Crystal record: Ti2Pd3Ag (P4/mmm)

The starting structure is a calculated one from the Alexandria database (agm003435755).

We optimised the atoms and lattice with plane-wave PBEsol in our DFT code, keeping the symmetry. We then ran the hybrid HSE06 (our DFT code) on the result. For comparison we relaxed it with the machine-learned potential MACE-MPA-0.

Computing times, on virtual CPUs of a shared Intel Xeon server
Method | k-points | One run
PBEsol (our DFT code) | 14×14×4 | 69 s on 1 CPU
r2SCAN (VASP) | 14×14×4 | not given
mBEEF (VASP) | 14×14×4 | not given
HSE06 (our DFT code) | 13×13×4 | 1.7 min on 8 CPUs
MACE-MPA-0 | n/a | under 1 s on 1 CPU
One run is the wall time to compute the 6-atom cell from scratch, at fixed geometry with those k-points, plus any analysis of its bands, orbitals and charges, which differs between methods.

HSE06 tends to make a metal's bands too wide and its moments too large, so a GGA is often nearer to measurement. The density of states is a broadened average over interpolated bands, and can be 20% or more from the value at the Fermi level itself.

Property | PBEsol | HSE06 | MACE-MPA-0
Formation energy (eV/atom) | −0.442 | n/a | −0.445
Volume per atom (Å³) | 15.21 | n/a | 16.17
Bulk modulus (GPa) | 160 | n/a | 123
Density of states at E_F (states/eV per atom) | 1.07 | 0.71 | n/a
Shear modulus (GPa) | 45 | n/a | 35
Debye temperature from elasticity (K) | 295 | n/a | 262
Highest phonon at Γ (cm⁻¹) | 254 | n/a | 225

It has no band gap in PBEsol, and the states at the Fermi level are mainly Ti d. It has none in HSE06 either.

At 0 K, PBEsol finds no imaginary vibration at the zone centre.

The crystal is tetragonal (P4/mmm). Its primitive cell in JSON:
{"lattice_angstrom": [[2.8304, 0.0, 0.0], [0.0, 2.8304, 0.0], [0.0, 0.0, 11.3914]], "species": ["Ti", "Ti", "Pd", "Pd", "Pd", "Ag"], "fractional": [[0.0, 0.0, 0.1664], [0.0, 0.0, 0.8336], [0.5, 0.5, 0.0], [0.5, 0.5, 0.3221], [0.5, 0.5, 0.6779], [0.0, 0.0, 0.5]]}